Relaxed structures: Hf3Zr3Al6C10

A uniaxial stress strained Hf3Zr3Al6C10 along [0001]. Positive strain is tensile. The atoms and the rest of the lattice relaxed, so that the only stress is the imposed one.

Hf3Zr3Al6C10 (P-3m1), -1% uniaxial strain along [0001], relaxed in PBEsol (GPAW):
{"group": "P-3m1", "cell": {"a": 3.33, "c": 27.119}, "sites": [["Al", "2c", 0, 0, 0.2496], ["Al", "2d", "1/3", "2/3", 0.177], ["Al", "2d", "1/3", "2/3", 0.3244], ["C", "2c", 0, 0, 0.1523], ["C", "2c", 0, 0, 0.3506], ["C", "2d", "1/3", "2/3", 0.05], ["C", "2d", "1/3", "2/3", 0.2509], ["C", "2d", "1/3", "2/3", 0.4508], ["Hf", "1b", 0, 0, 0.5], ["Hf", "2d", "1/3", "2/3", 0.5942], ["Zr", "1a", 0, 0, 0], ["Zr", "2d", "1/3", "2/3", 0.9046]]}

Hf3Zr3Al6C10 (P-3m1), -2% uniaxial strain along [0001], relaxed in PBEsol (GPAW):
{"group": "P-3m1", "cell": {"a": 3.336, "c": 26.845}, "sites": [["Al", "2c", 0, 0, 0.2496], ["Al", "2d", "1/3", "2/3", 0.177], ["Al", "2d", "1/3", "2/3", 0.3244], ["C", "2c", 0, 0, 0.1525], ["C", "2c", 0, 0, 0.3503], ["C", "2d", "1/3", "2/3", 0.0501], ["C", "2d", "1/3", "2/3", 0.2509], ["C", "2d", "1/3", "2/3", 0.4507], ["Hf", "1b", 0, 0, 0.5], ["Hf", "2d", "1/3", "2/3", 0.5944], ["Zr", "1a", 0, 0, 0], ["Zr", "2d", "1/3", "2/3", 0.9044]]}

Hf3Zr3Al6C10 (P-3m1), -3% uniaxial strain along [0001], relaxed in PBEsol (GPAW):
{"group": "P-3m1", "cell": {"a": 3.343, "c": 26.571}, "sites": [["Al", "2c", 0, 0, 0.2496], ["Al", "2d", "1/3", "2/3", 0.1769], ["Al", "2d", "1/3", "2/3", 0.3244], ["C", "2c", 0, 0, 0.1527], ["C", "2c", 0, 0, 0.3501], ["C", "2d", "1/3", "2/3", 0.0502], ["C", "2d", "1/3", "2/3", 0.2508], ["C", "2d", "1/3", "2/3", 0.4507], ["Hf", "1b", 0, 0, 0.5], ["Hf", "2d", "1/3", "2/3", 0.5945], ["Zr", "1a", 0, 0, 0], ["Zr", "2d", "1/3", "2/3", 0.9043]]}

Hf3Zr3Al6C10 (P-3m1), -3% uniaxial strain along [0001], other dimensions held, relaxed in PBEsol (GPAW):
{"group": "P-3m1", "cell": {"a": 3.324, "c": 26.571}, "sites": [["Al", "2c", 0, 0, 0.2495], ["Al", "2d", "1/3", "2/3", 0.177], ["Al", "2d", "1/3", "2/3", 0.3243], ["C", "2c", 0, 0, 0.1527], ["C", "2c", 0, 0, 0.3501], ["C", "2d", "1/3", "2/3", 0.0501], ["C", "2d", "1/3", "2/3", 0.2508], ["C", "2d", "1/3", "2/3", 0.4507], ["Hf", "1b", 0, 0, 0.5], ["Hf", "2d", "1/3", "2/3", 0.5946], ["Zr", "1a", 0, 0, 0], ["Zr", "2d", "1/3", "2/3", 0.9042]]}
